Tetragonal BeZnGe2As4 from first principles

BeZnGe2As4 was modelled from ZnGeAs2 (I-42d) by replacing 50% of the Zn by Be in an ordered pattern.

Structure relaxed by HSE06 in our DFT code. Also run on that structure: GLLB-SC (GPAW). Relaxed separately: r2SCAN (our DFT code) and the machine-learned potential PET-OMat-S.

Computing times, on virtual CPUs of a shared AMD EPYC server
Method | k-points | One run
HSE06 (our DFT code) | 6×6×6 | 63 s on 6 CPUs
r2SCAN (our DFT code) | 6×6×6 | 63 s on 1 CPU
GLLB-SC (GPAW) | 6×6×6 | not given
HISS (our DFT code) | 3×3×3 | 80 s on 1 CPU
PET-OMat-S | n/a | under 1 s on 1 CPU
One run is the wall time to compute the 8-atom cell from scratch, at fixed geometry with those k-points, plus any analysis of its bands, orbitals and charges, which differs between methods. Semilocal runs correct the energies, forces and stresses of HISS (our DFT code) for a coarse k-mesh, and a single run's time leaves them out.

The crystal is tetragonal, I-4 (No. 82), with a = 5.538 Å, c = 11.061 Å. Its sites are Be 2c (0, 1/2, 1/4); Zn 2a (0, 0, 0); Ge 2d (1/2, 0, 1/4), 2b (0, 0, 1/2); As 8g (0.236, 0.263, 0.3694). Be has 4 As at 2.28 Å; Zn has 4 As at 2.44 Å; Ge has 4 As at 2.43 to 2.45 Å.

Band gap (eV): HSE06 gives 1.29, r2SCAN gives 0.91, GLLB-SC gives 1.09
Formation energy (eV/atom): HSE06 gives −0.239, r2SCAN gives −0.232, PET-OMat-S gives −0.157
Volume per atom (Å³): HSE06 gives 21.21, r2SCAN gives 21.12, PET-OMat-S gives 21.88
Bulk modulus (GPa): PET-OMat-S gives 63
Harmonic-mean electron mass (m_e): r2SCAN gives 0.214, GLLB-SC gives 0.213
Harmonic-mean hole mass (m_e): r2SCAN gives 0.16, GLLB-SC gives 0.15
Shear modulus (GPa): PET-OMat-S gives 42
Debye temperature from elasticity (K): PET-OMat-S gives 345

In HSE06 the gap is indirect. vdW-DF3-opt2 typically makes a semiconductor's gap 1.2 eV too narrow. VdW-DF3-opt2 in the program Quantum ESPRESSO disagrees on the band gap, giving 0.44 eV. The hybrid HISS in our DFT code disagrees on the band gap, giving 1.69 eV.

At 0 K, HSE06 finds no imaginary vibration at the zone centre. Its HSE06 energy of mixing from ZnGeAs2 and BeGeAs2 in the I-42d structure is +12 meV/atom.